Relaxed structures: Hg2NBr

In Hg2NBr, one Br atom in 8 (11-fold site) was replaced by S or Cl. All runs used one cell of 32 atoms, in which the atoms and the lattice relaxed.

Hg2NBr (P63/mmc), relaxed in r2SCAN+D3(BJ):
{"group": "P6_3/mmc", "cell": {"a": 6.643, "c": 11.266}, "sites": [["Br", "2a", 0, 0, 0], ["Br", "2c", "1/3", "2/3", 0.25], ["Hg", "2d", "1/3", "2/3", 0.75], ["Hg", "6g", 0, 0.5, 0], ["N", "4f", "1/3", "2/3", 0.5692]]}

Hg2NBr (P63/mmc), relaxed in HISS:
{"group": "P6_3/mmc", "cell": {"a": 6.625, "c": 11.221}, "sites": [["Br", "2a", 0, 0, 0], ["Br", "2c", "1/3", "2/3", 0.25], ["Hg", "2d", "1/3", "2/3", 0.75], ["Hg", "6g", 0, 0.5, 0], ["N", "4f", "1/3", "2/3", 0.5691]]}

S substituting for Br (11-fold site) in Hg2NBr (P63/mmc), 1 in 8, spin-polarized, relaxed in HSE06:
{"group": "P-6m2", "cell": {"a": 6.671, "c": 22.554}, "sites": [["Br", "1b", 0, 0, 0.5], ["Br", "2h", "1/3", "2/3", 0.2494], ["Br", "2i", "2/3", "1/3", 0.1194], ["Br", "2i", "2/3", "1/3", 0.3743], ["Hg", "1c", "1/3", "2/3", 0], ["Hg", "1d", "1/3", "2/3", 0.5], ["Hg", "2g", 0, 0, 0.2496], ["Hg", "6n", 0.1659, 0.3319, 0.1236], ["Hg", "6n", 0.1667, 0.3334, 0.3748], ["N", "2g", 0, 0, 0.159], ["N", "2g", 0, 0, 0.3402], ["N", "2h", "1/3", "2/3", 0.0902], ["N", "2h", "1/3", "2/3", 0.4094], ["S", "1a", 0, 0, 0]]}

S substituting for Br (11-fold site) in Hg2NBr (P63/mmc), 1 in 8, spin-polarized, relaxed in PBEsol:
{"group": "P-6m2", "cell": {"a": 6.616, "c": 22.435}, "sites": [["Br", "1b", 0, 0, 0.5], ["Br", "2h", "1/3", "2/3", 0.2494], ["Br", "2i", "2/3", "1/3", 0.1188], ["Br", "2i", "2/3", "1/3", 0.3743], ["Hg", "1c", "1/3", "2/3", 0], ["Hg", "1d", "1/3", "2/3", 0.5], ["Hg", "2g", 0, 0, 0.2494], ["Hg", "6n", 0.1657, 0.3314, 0.1231], ["Hg", "6n", 0.1667, 0.3334, 0.3747], ["N", "2g", 0, 0, 0.159], ["N", "2g", 0, 0, 0.3399], ["N", "2h", "1/3", "2/3", 0.09], ["N", "2h", "1/3", "2/3", 0.4095], ["S", "1a", 0, 0, 0]]}

S substituting for Br (11-fold site) in Hg2NBr (P63/mmc), 1 in 8, spin-polarized, relaxed in r2SCAN:
{"group": "P-6m2", "cell": {"a": 6.682, "c": 22.451}, "sites": [["Br", "1b", 0, 0, 0.5], ["Br", "2h", "1/3", "2/3", 0.2495], ["Br", "2i", "2/3", "1/3", 0.1306], ["Br", "2i", "2/3", "1/3", 0.375], ["Hg", "1c", "1/3", "2/3", 0], ["Hg", "1d", "1/3", "2/3", 0.5], ["Hg", "2g", 0, 0, 0.2486], ["Hg", "6n", 0.1663, 0.3325, 0.1234], ["Hg", "6n", 0.1667, 0.3334, 0.3742], ["N", "2g", 0, 0, 0.1573], ["N", "2g", 0, 0, 0.3396], ["N", "2h", "1/3", "2/3", 0.0906], ["N", "2h", "1/3", "2/3", 0.4089], ["S", "1a", 0, 0, 0]]}

S substituting for Br (11-fold site) in Hg2NBr (P63/mmc), 1 in 8, spin-polarized, relaxed in r2SCAN+D3(BJ):
{"group": "P-6m2", "cell": {"a": 6.655, "c": 22.369}, "sites": [["Br", "1b", 0, 0, 0.5], ["Br", "2h", "1/3", "2/3", 0.2494], ["Br", "2i", "2/3", "1/3", 0.1322], ["Br", "2i", "2/3", "1/3", 0.3751], ["Hg", "1c", "1/3", "2/3", 0], ["Hg", "1d", "1/3", "2/3", 0.5], ["Hg", "2g", 0, 0, 0.2486], ["Hg", "6n", 0.1663, 0.3327, 0.1234], ["Hg", "6n", 0.1667, 0.3334, 0.3742], ["N", "2g", 0, 0, 0.1573], ["N", "2g", 0, 0, 0.3396], ["N", "2h", "1/3", "2/3", 0.0905], ["N", "2h", "1/3", "2/3", 0.409], ["S", "1a", 0, 0, 0]]}

Cl substituting for Br (11-fold site) in Hg2NBr (P63/mmc), 1 in 8, relaxed in HSE06:
{"group": "P-6m2", "cell": {"a": 6.673, "c": 22.526}, "sites": [["Br", "1b", 0, 0, 0.5], ["Br", "2h", "1/3", "2/3", 0.2498], ["Br", "2i", "2/3", "1/3", 0.1242], ["Br", "2i", "2/3", "1/3", 0.3746], ["Cl", "1a", 0, 0, 0], ["Hg", "1c", "1/3", "2/3", 0], ["Hg", "1d", "1/3", "2/3", 0.5], ["Hg", "2g", 0, 0, 0.2492], ["Hg", "6n", 0.1664, 0.3327, 0.1241], ["Hg", "6n", 0.1667, 0.3334, 0.3746], ["N", "2g", 0, 0, 0.1584], ["N", "2g", 0, 0, 0.3399], ["N", "2h", "1/3", "2/3", 0.0903], ["N", "2h", "1/3", "2/3", 0.4093]]}

Cl substituting for Br (11-fold site) in Hg2NBr (P63/mmc), 1 in 8, relaxed in PBEsol:
{"group": "P-6m2", "cell": {"a": 6.617, "c": 22.42}, "sites": [["Br", "1b", 0, 0, 0.5], ["Br", "2h", "1/3", "2/3", 0.2498], ["Br", "2i", "2/3", "1/3", 0.1241], ["Br", "2i", "2/3", "1/3", 0.3744], ["Cl", "1a", 0, 0, 0], ["Hg", "1c", "1/3", "2/3", 0], ["Hg", "1d", "1/3", "2/3", 0.5], ["Hg", "2g", 0, 0, 0.2492], ["Hg", "6n", 0.1664, 0.3327, 0.1241], ["Hg", "6n", 0.1667, 0.3334, 0.3746], ["N", "2g", 0, 0, 0.1586], ["N", "2g", 0, 0, 0.3397], ["N", "2h", "1/3", "2/3", 0.0901], ["N", "2h", "1/3", "2/3", 0.4095]]}

Cl substituting for Br (11-fold site) in Hg2NBr (P63/mmc), 1 in 8, relaxed in r2SCAN:
{"group": "P-6m2", "cell": {"a": 6.673, "c": 22.531}, "sites": [["Br", "1b", 0, 0, 0.5], ["Br", "2h", "1/3", "2/3", 0.2497], ["Br", "2i", "2/3", "1/3", 0.1243], ["Br", "2i", "2/3", "1/3", 0.3746], ["Cl", "1a", 0, 0, 0], ["Hg", "1c", "1/3", "2/3", 0], ["Hg", "1d", "1/3", "2/3", 0.5], ["Hg", "2g", 0, 0, 0.2491], ["Hg", "6n", 0.1663, 0.3326, 0.1239], ["Hg", "6n", 0.1667, 0.3334, 0.3745], ["N", "2g", 0, 0, 0.1583], ["N", "2g", 0, 0, 0.3399], ["N", "2h", "1/3", "2/3", 0.0903], ["N", "2h", "1/3", "2/3", 0.4092]]}

Cl substituting for Br (11-fold site) in Hg2NBr (P63/mmc), 1 in 8, relaxed in r2SCAN+D3(BJ):
{"group": "P-6m2", "cell": {"a": 6.645, "c": 22.454}, "sites": [["Br", "1b", 0, 0, 0.5], ["Br", "2h", "1/3", "2/3", 0.2497], ["Br", "2i", "2/3", "1/3", 0.1237], ["Br", "2i", "2/3", "1/3", 0.3744], ["Cl", "1a", 0, 0, 0], ["Hg", "1c", "1/3", "2/3", 0], ["Hg", "1d", "1/3", "2/3", 0.5], ["Hg", "2g", 0, 0, 0.2491], ["Hg", "6n", 0.1663, 0.3326, 0.1239], ["Hg", "6n", 0.1667, 0.3334, 0.3745], ["N", "2g", 0, 0, 0.1583], ["N", "2g", 0, 0, 0.3398], ["N", "2h", "1/3", "2/3", 0.0902], ["N", "2h", "1/3", "2/3", 0.4093]]}

Cl substituting for Br (11-fold site) in Hg2NBr (P63/mmc), 1 in 8, relaxed in HISS:
{"group": "P-6m2", "cell": {"a": 6.626, "c": 22.374}, "sites": [["Br", "1b", 0, 0, 0.5], ["Br", "2h", "1/3", "2/3", 0.2497], ["Br", "2i", "2/3", "1/3", 0.124], ["Br", "2i", "2/3", "1/3", 0.3744], ["Cl", "1a", 0, 0, 0], ["Hg", "1c", "1/3", "2/3", 0], ["Hg", "1d", "1/3", "2/3", 0.5], ["Hg", "2g", 0, 0, 0.2492], ["Hg", "6n", 0.1663, 0.3327, 0.124], ["Hg", "6n", 0.1667, 0.3334, 0.3746], ["N", "2g", 0, 0, 0.1584], ["N", "2g", 0, 0, 0.3399], ["N", "2h", "1/3", "2/3", 0.0903], ["N", "2h", "1/3", "2/3", 0.4093]]}
